Crystal record: ZrPdSe4 (P2/m)

ZrPdSe4 was built from ZrPdTe4 (P2/m; itself made from PdTe2 by substitution) by replacing Te by Se.

How was it computed?
rev-vdW-DF2: plane-wave DFT (VASP), gave the structure

Computing times, on virtual CPUs of a shared server
Method | k-points | One run
rev-vdW-DF2 (VASP) | 6×9×6 | 2.8 min on 2 CPUs
revTPSS (VASP) | 6×9×6 | 9.1 min on 2 CPUs
HSE06 (VASP) | 3×5×3 | 13 min on 4 CPUs
One run is the wall time to compute the 6-atom cell from scratch, at fixed geometry with those k-points, plus any analysis of its bands, orbitals and charges, which differs between methods.

A machine-learned potential finds that this structure, once disturbed, distorts and gains at least 12 meV per atom. The density of states is a broadened average over interpolated bands, and can be 20% or more from the value at the Fermi level itself.

Where are the atoms?
{"space_group": "P2/m (No. 10)", "abc_angstrom": [5.883, 3.771, 6.114], "angles": [90, 92.24, 90], "sites": [["Zr", "1f", 0, 0.5, 0.5], ["Pd", "1a", 0, 0, 0], ["Se", "2n", 0.256, 0.5, 0.1485], ["Se", "2m", 0.2795, 0, 0.6755]]}

What does the calculation predict?
Property | rev-vdW-DF2
Formation energy (eV/atom) | −0.742
Volume per atom (Å³) | 22.59
Density of states at E_F (states/eV per atom) | 0.31

It has no band gap in rev-vdW-DF2, and the states at the Fermi level are mainly Se p.